Crystal record: Hg3S2Se (P-4m2)

Hg3S2Se was modelled from Zn3S2Se (P-4m2; itself made from ZnS by substitution) by replacing Zn by Hg.

The geometry is from r2SCAN (500 eV cutoff) under symmetry constraints. Values from PBEsol follow a separate relaxation.

Computing times, on virtual CPUs of a shared AMD EPYC server
Method | k-points | One run
r2SCAN | 6×6×2 | 81 s on 1 CPU
PBEsol | 6×6×2 | 42 s on 1 CPU
One run is the wall time to compute the 12-atom cell from scratch, at fixed geometry with those k-points, plus any analysis of its bands, orbitals and charges, which differs between methods.

The formation energy's elemental references include the S8 molecule. For the thermal conductivity, force constants were fitted to randomly displaced supercells, with k-meshes of their own, for the phonons' Boltzmann equation with three-phonon, four-phonon and isotope scattering. The crystal is perfect, ordered and at its 0 K volume, and conduction and scattering by electrons are left out. With PBEsol, half of about 90 measured crystals came within a fifth and nine in ten within a factor of 1.7, not counting the softest and most anharmonic, for which no value is given. Heat that tunnels between modes is added, by Wigner's formula. Where a gap was too narrow for Born charges, long-range dipole forces are left out, which in tests changed a value by up to about 10%. Where vibrations are sensitive to thermal motion, as here, PBEsol has typically come out a sixth too low. A random alloy can conduct several times less than an ordered one, and tens of times less if its masses differ widely.

Formation energy (eV/atom): r2SCAN gives −0.233, PBEsol gives −0.199
Volume per atom (Å³): r2SCAN gives 27.18, PBEsol gives 26.48
Mean lattice thermal conductivity at 300 K (W/(m K)): PBEsol gives 0.8
Bulk modulus (GPa): PBEsol gives 57

It has no band gap in r2SCAN.

At 0 K, r2SCAN finds no imaginary vibration at the zone centre.

The crystal is tetragonal (P-4m2). Its primitive cell in JSON:
{"lattice_angstrom": [[4.2561, 0.0, 0.0], [0.0, 4.2561, 0.0], [0.0, 0.0, 18.0036]], "species": ["S", "S", "S", "S", "Hg", "Hg", "Hg", "Hg", "Hg", "Hg", "Se", "Se"], "fractional": [[0.0, 0.5, 0.2588], [0.5, 0.0, 0.4196], [0.0, 0.5, 0.5804], [0.5, 0.0, 0.7412], [0.0, 0.0, 0.0], [0.5, 0.5, 0.1783], [0.0, 0.0, 0.3394], [0.5, 0.5, 0.5], [0.0, 0.0, 0.6606], [0.5, 0.5, 0.8217], [0.0, 0.5, 0.9109], [0.5, 0.0, 0.0891]]}